Relaxed structures: In6P2As3Sb

In In6P2As3Sb, every In atom was replaced by Al or Ga. Each began in the structure of In6P2As3Sb, and the atoms and the lattice relaxed within its symmetry.

In6P2As3Sb (P-4m2), relaxed in r2SCAN+D3(BJ)-ATM+SOC (our DFT code):
{"group": "P-4m2", "cell": {"a": 4.31, "c": 18.226}, "sites": [["As", "1c", 0.5, 0.5, 0.5], ["As", "2f", 0.5, 0.5, 0.1787], ["In", "2g", 0, 0.5, 0.0954], ["In", "2g", 0, 0.5, 0.4172], ["In", "2g", 0, 0.5, 0.7382], ["P", "2e", 0, 0, 0.3395], ["Sb", "1a", 0, 0, 0]]}

In6P2As3Sb (P-4m2), relaxed in LDA (CP2K):
{"group": "P-4m2", "cell": {"a": 4.282, "c": 18.1}, "sites": [["As", "1c", 0.5, 0.5, 0.5], ["As", "2f", 0.5, 0.5, 0.1784], ["In", "2g", 0, 0.5, 0.0951], ["In", "2g", 0, 0.5, 0.417], ["In", "2g", 0, 0.5, 0.7383], ["P", "2e", 0, 0, 0.3393], ["Sb", "1a", 0, 0, 0]]}

Al6P2As3Sb (P-4m2), relaxed in PBEsol (our DFT code):
{"group": "P-4m2", "cell": {"a": 4.023, "c": 17.025}, "sites": [["Al", "2g", 0, 0.5, 0.0968], ["Al", "2g", 0, 0.5, 0.4172], ["Al", "2g", 0, 0.5, 0.737], ["As", "1c", 0.5, 0.5, 0.5], ["As", "2f", 0.5, 0.5, 0.18], ["P", "2e", 0, 0, 0.34], ["Sb", "1a", 0, 0, 0]]}

Al6P2As3Sb (P-4m2), relaxed in r2SCAN+D3(BJ)-ATM+SOC (our DFT code):
{"group": "P-4m2", "cell": {"a": 4.013, "c": 16.996}, "sites": [["Al", "2g", 0, 0.5, 0.0968], ["Al", "2g", 0, 0.5, 0.4173], ["Al", "2g", 0, 0.5, 0.7373], ["As", "1c", 0.5, 0.5, 0.5], ["As", "2f", 0.5, 0.5, 0.1799], ["P", "2e", 0, 0, 0.34], ["Sb", "1a", 0, 0, 0]]}

Al6P2As3Sb (P-4m2), relaxed in HSE06 (our DFT code):
{"group": "P-4m2", "cell": {"a": 4.026, "c": 17.064}, "sites": [["Al", "2g", 0, 0.5, 0.0966], ["Al", "2g", 0, 0.5, 0.4172], ["Al", "2g", 0, 0.5, 0.7373], ["As", "1c", 0.5, 0.5, 0.5], ["As", "2f", 0.5, 0.5, 0.1797], ["P", "2e", 0, 0, 0.3399], ["Sb", "1a", 0, 0, 0]]}

Al6P2As3Sb (P-4m2), relaxed in HISS (our DFT code):
{"group": "P-4m2", "cell": {"a": 4.01, "c": 17.01}, "sites": [["Al", "2g", 0, 0.5, 0.0965], ["Al", "2g", 0, 0.5, 0.4172], ["Al", "2g", 0, 0.5, 0.7374], ["As", "1c", 0.5, 0.5, 0.5], ["As", "2f", 0.5, 0.5, 0.1796], ["P", "2e", 0, 0, 0.3399], ["Sb", "1a", 0, 0, 0]]}

Al6P2As3Sb (P-4m2), relaxed in LDA (CP2K):
{"group": "P-4m2", "cell": {"a": 3.992, "c": 16.89}, "sites": [["Al", "2g", 0, 0.5, 0.0963], ["Al", "2g", 0, 0.5, 0.4172], ["Al", "2g", 0, 0.5, 0.7375], ["As", "1c", 0.5, 0.5, 0.5], ["As", "2f", 0.5, 0.5, 0.1795], ["P", "2e", 0, 0, 0.3398], ["Sb", "1a", 0, 0, 0]]}

Ga6P2As3Sb (P-4m2), relaxed in r2SCAN (our DFT code):
{"group": "P-4m2", "cell": {"a": 4.012, "c": 17.005}, "sites": [["As", "1c", 0.5, 0.5, 0.5], ["As", "2f", 0.5, 0.5, 0.1788], ["Ga", "2g", 0, 0.5, 0.0958], ["Ga", "2g", 0, 0.5, 0.417], ["Ga", "2g", 0, 0.5, 0.738], ["P", "2e", 0, 0, 0.3395], ["Sb", "1a", 0, 0, 0]]}

Ga6P2As3Sb (P-4m2), relaxed in PBEsol (our DFT code):
{"group": "P-4m2", "cell": {"a": 4.004, "c": 16.963}, "sites": [["As", "1c", 0.5, 0.5, 0.5], ["As", "2f", 0.5, 0.5, 0.1789], ["Ga", "2g", 0, 0.5, 0.0958], ["Ga", "2g", 0, 0.5, 0.4169], ["Ga", "2g", 0, 0.5, 0.7377], ["P", "2e", 0, 0, 0.3396], ["Sb", "1a", 0, 0, 0]]}

Ga6P2As3Sb (P-4m2), relaxed in r2SCAN+D3(BJ)-ATM+SOC (our DFT code):
{"group": "P-4m2", "cell": {"a": 3.997, "c": 16.941}, "sites": [["As", "1c", 0.5, 0.5, 0.5], ["As", "2f", 0.5, 0.5, 0.1789], ["Ga", "2g", 0, 0.5, 0.0959], ["Ga", "2g", 0, 0.5, 0.417], ["Ga", "2g", 0, 0.5, 0.7379], ["P", "2e", 0, 0, 0.3395], ["Sb", "1a", 0, 0, 0]]}

Ga6P2As3Sb (P-4m2), relaxed in HISS (our DFT code):
{"group": "P-4m2", "cell": {"a": 3.99, "c": 16.947}, "sites": [["As", "1c", 0.5, 0.5, 0.5], ["As", "2f", 0.5, 0.5, 0.1785], ["Ga", "2g", 0, 0.5, 0.0956], ["Ga", "2g", 0, 0.5, 0.417], ["Ga", "2g", 0, 0.5, 0.7382], ["P", "2e", 0, 0, 0.3394], ["Sb", "1a", 0, 0, 0]]}

Ga6P2As3Sb (P-4m2), relaxed in LDA (CP2K):
{"group": "P-4m2", "cell": {"a": 3.977, "c": 16.845}, "sites": [["As", "1c", 0.5, 0.5, 0.5], ["As", "2f", 0.5, 0.5, 0.1786], ["Ga", "2g", 0, 0.5, 0.0954], ["Ga", "2g", 0, 0.5, 0.4168], ["Ga", "2g", 0, 0.5, 0.738], ["P", "2e", 0, 0, 0.3394], ["Sb", "1a", 0, 0, 0]]}

Ga6P2As3Sb (P-4m2), held on the lattice of In6P2As3Sb, relaxed in r2SCAN (our DFT code):
{"group": "P-4m2", "cell": {"a": 4.329, "c": 18.305}, "sites": [["As", "1c", 0.5, 0.5, 0.5], ["As", "2f", 0.5, 0.5, 0.1782], ["Ga", "2g", 0, 0.5, 0.0949], ["Ga", "2g", 0, 0.5, 0.4173], ["Ga", "2g", 0, 0.5, 0.7385], ["P", "2e", 0, 0, 0.3393], ["Sb", "1a", 0, 0, 0]]}

Ga6P2As3Sb (P-4m2), held on the lattice of In6P2As3Sb, relaxed in PBEsol (our DFT code):
{"group": "P-4m2", "cell": {"a": 4.31, "c": 18.231}, "sites": [["As", "1c", 0.5, 0.5, 0.5], ["As", "2f", 0.5, 0.5, 0.1783], ["Ga", "2g", 0, 0.5, 0.095], ["Ga", "2g", 0, 0.5, 0.4172], ["Ga", "2g", 0, 0.5, 0.7383], ["P", "2e", 0, 0, 0.3394], ["Sb", "1a", 0, 0, 0]]}

Ga6P2As3Sb (P-4m2), held on the lattice of In6P2As3Sb, relaxed in r2SCAN+D3(BJ)-ATM+SOC (our DFT code):
{"group": "P-4m2", "cell": {"a": 4.31, "c": 18.226}, "sites": [["As", "1c", 0.5, 0.5, 0.5], ["As", "2f", 0.5, 0.5, 0.1784], ["Ga", "2g", 0, 0.5, 0.0951], ["Ga", "2g", 0, 0.5, 0.4173], ["Ga", "2g", 0, 0.5, 0.7383], ["P", "2e", 0, 0, 0.3394], ["Sb", "1a", 0, 0, 0]]}

Ga6P2As3Sb (P-4m2), held on the lattice of In6P2As3Sb, relaxed in HISS (our DFT code):
{"group": "P-4m2", "cell": {"a": 4.291, "c": 18.21}, "sites": [["As", "1c", 0.5, 0.5, 0.5], ["As", "2f", 0.5, 0.5, 0.1777], ["Ga", "2g", 0, 0.5, 0.0938], ["Ga", "2g", 0, 0.5, 0.417], ["Ga", "2g", 0, 0.5, 0.7393], ["P", "2e", 0, 0, 0.339], ["Sb", "1a", 0, 0, 0]]}

Ga6P2As3Sb (P-4m2), held on the lattice of In6P2As3Sb, relaxed in LDA (CP2K):
{"group": "P-4m2", "cell": {"a": 4.282, "c": 18.099}, "sites": [["As", "1c", 0.5, 0.5, 0.5], ["As", "2f", 0.5, 0.5, 0.1781], ["Ga", "2g", 0, 0.5, 0.0947], ["Ga", "2g", 0, 0.5, 0.4172], ["Ga", "2g", 0, 0.5, 0.7384], ["P", "2e", 0, 0, 0.3393], ["Sb", "1a", 0, 0, 0]]}
